Relaxed structures: Zn8SeTe7

In Zn8SeTe7, a fraction x of the Zn atoms was replaced by Cd. Every composition used one cell of 16 atoms with 8 of these sites, and the atoms and the lattice relaxed.

Zn6Cd2SeTe7 (Pmm2), relaxed in PBEsol (VASP):
{"group": "Pmm2", "cell": {"a": 4.329, "b": 8.677, "c": 12.241}, "sites": [["Cd", "1c", 0.5, 0, 0.0008], ["Cd", "1d", 0.5, 0.5, 0.5017], ["Se", "1b", 0, 0.5, 0.8754], ["Te", "1a", 0, 0, 0.3755], ["Te", "1a", 0, 0, 0.8631], ["Te", "1b", 0, 0.5, 0.3638], ["Te", "2h", 0.5, 0.244, 0.6348], ["Te", "2h", 0.5, 0.2638, 0.1252], ["Zn", "1c", 0.5, 0, 0.5039], ["Zn", "1d", 0.5, 0.5, 0.9872], ["Zn", "2g", 0, 0.2488, 0.2474], ["Zn", "2g", 0, 0.2643, 0.7569]]}

Zn3Cd5SeTe7 (Pmm2), relaxed in PBEsol (VASP):
{"group": "Pmm2", "cell": {"a": 4.427, "b": 8.893, "c": 12.585}, "sites": [["Cd", "1c", 0.5, 0, 0.5048], ["Cd", "2g", 0, 0.2573, 0.2433], ["Cd", "2g", 0, 0.2652, 0.7617], ["Se", "1b", 0, 0.5, 0.8909], ["Te", "1a", 0, 0, 0.37], ["Te", "1a", 0, 0, 0.8833], ["Te", "1b", 0, 0.5, 0.3848], ["Te", "2h", 0.5, 0.2542, 0.1076], ["Te", "2h", 0.5, 0.2639, 0.6262], ["Zn", "1c", 0.5, 0, 0.9983], ["Zn", "1d", 0.5, 0.5, 0.5009], ["Zn", "1d", 0.5, 0.5, 0.9893]]}

ZnCd7SeTe7 (Pmm2), relaxed in PBEsol (VASP):
{"group": "Pmm2", "cell": {"a": 4.513, "b": 9.063, "c": 12.744}, "sites": [["Cd", "1c", 0.5, 0, 0.504], ["Cd", "1c", 0.5, 0, 0.9991], ["Cd", "1d", 0.5, 0.5, 0.5013], ["Cd", "2g", 0, 0.2535, 0.2427], ["Cd", "2g", 0, 0.2684, 0.7621], ["Se", "1b", 0, 0.5, 0.8912], ["Te", "1a", 0, 0, 0.3707], ["Te", "1a", 0, 0, 0.8723], ["Te", "1b", 0, 0.5, 0.3736], ["Te", "2h", 0.5, 0.2538, 0.6319], ["Te", "2h", 0.5, 0.2642, 0.1124], ["Zn", "1d", 0.5, 0.5, 0.9897]]}
